Computed properties of K3ScH4F2 (P-1)

This crystal was built from K3ScF6 (C2/m) by replacing 66.7% of the F by H in an ordered pattern.

The geometry is from HSE06 (our DFT code, 420 eV cutoff) under symmetry constraints. Single-point runs followed with G0W0@r2SCAN (VASP). Values from r2SCAN (our DFT code) follow a separate relaxation.

Computing times, on virtual CPUs of a shared AMD EPYC server
Method | k-points | One run
HSE06 (our DFT code) | 5×5×5 | 68 s on 2 CPUs
r2SCAN (our DFT code) | 5×5×5 | 54 s on 1 CPU
r2SCAN+rVV10 (our DFT code) | 5×5×5 | 44 s on 1 CPU
TASK (VASP) | 5×5×5 | not given
DD-RSH-CAM (our DFT code) | 3×3×3 | 55 s on 1 CPU
G0W0@r2SCAN (VASP) | 3×3×3 | not given
evGW0@PBEsol (VASP) | 2×2×2 | not given
G0W0+BSE (VASP) | 4×4×4 | not given
One run is the wall time to compute the 10-atom cell from scratch, at fixed geometry with those k-points, plus any analysis of its bands, orbitals and charges, which differs between methods. One run of DD-RSH-CAM (our DFT code) leaves out the run for its permittivity. The time of a method with +BSE in its name includes its semilocal bands and screening, but not the run whose gap it borrows.

The G0W0@r2SCAN k-mesh misses a band edge, which was reached by a step of 0.10 eV along the r2SCAN bands.

Property | HSE06 | G0W0@r2SCAN | r2SCAN
Band gap (eV) | 4.28 | 6.44 | 3.34
Formation energy (eV/atom) | −1.375 | n/a | −1.436
Volume per atom (Å³) | 18.16 | n/a | 17.85
Harmonic-mean electron mass (m_e) | 1.106 | n/a | 1.307

In HSE06 the gap is indirect. The self-consistent evGW0@PBEsol in the program VASP gives a band gap of 6.78 eV. Excitons were added by the Bethe-Salpeter equation (G0W0+BSE, in VASP), on PBEsol bands moved rigidly to the gap of G0W0@r2SCAN. In tests, such excitons' binding energies lay up to 35% above those of published calculations. The ions are held still. In a polar crystal their screening weakens the real binding, at times severalfold if it is well under 1 eV. The equation's k-mesh and limited bands can put its refractive index 5% off, or 10% near the absorption edge. Too narrow a borrowed gap puts the excitons too low by as much, and an index too high. In G0W0+BSE, the lowest direct exciton's binding energy is 2.11 eV, the lowest bright exciton's energy is 4.48 eV and the mean refractive index at 589 nm is 1.62. The binding energy counts from the smallest direct gap, and that exciton is dark or weak.

At 0 K, PBEsol in our DFT code finds no imaginary vibration at the zone centre, though the machine-learned potential PET-MAD-S 1.6 finds it unstable, with imaginary vibration in a supercell of 80 atoms (down to 29i cm⁻¹).

The crystal is triclinic (P-1). Its primitive cell in extended XYZ format, in Å:
10
Lattice="5.4049 -3.0738 0.0771 5.4874 3.2153 0.0641 -3.5904 -0.0579 5.2554" pbc="T T T"
H 2.487 0.005 1.053
H 4.814 0.079 4.344
H 2.559 -1.444 3.485
H 4.743 1.527 1.911
F 4.907 -1.286 1.882
F 2.395 1.37 3.514
K 0 0 0
K 0.049 0.068 3.838
K 7.253 0.015 1.559
Sc 3.651 0.042 2.698

Sc has 2 F at 2.00 and 4 H at 2.00 to 2.02 Å.